Relaxed structures: Hf2TiS3Se3

In Hf2TiS3Se3, every Hf atom was replaced by Zr or Sn. Each began in the structure of Hf2TiS3Se3, and the atoms and the lattice relaxed within its symmetry.

Sn2TiS3Se3 (P3m1), relaxed in PBE+D3(BJ) (GPAW) (doubtful):
{"group": "P3m1", "cell": {"a": 3.657, "c": 17.525}, "sites": [["S", "1b", "1/3", "2/3", 0.2474], ["S", "1b", "1/3", "2/3", 0.5882], ["S", "1c", "2/3", "1/3", 0.0879], ["Se", "1b", "1/3", "2/3", 0.9093], ["Se", "1c", "2/3", "1/3", 0.4259], ["Se", "1c", "2/3", "1/3", 0.7469], ["Sn", "1a", 0, 0, 0.0031], ["Sn", "1a", 0, 0, 0.3322], ["Ti", "1a", 0, 0, 0.6591]]}
